Relaxed structures: SnO2

In SnO2, every Sn atom was replaced by Si, Ti or V. Each began in the structure of SnO2, and the atoms and the lattice relaxed within its symmetry.

VO2 (P42/mnm), held on the lattice of SnO2, spin-polarized, relaxed in PBE (VASP):
{"group": "P4_2/mnm", "cell": {"a": 4.832, "c": 3.243}, "sites": [["O", "4f", 0.1844, 0.8156, 0.5], ["V", "2a", 0, 0, 0]]}
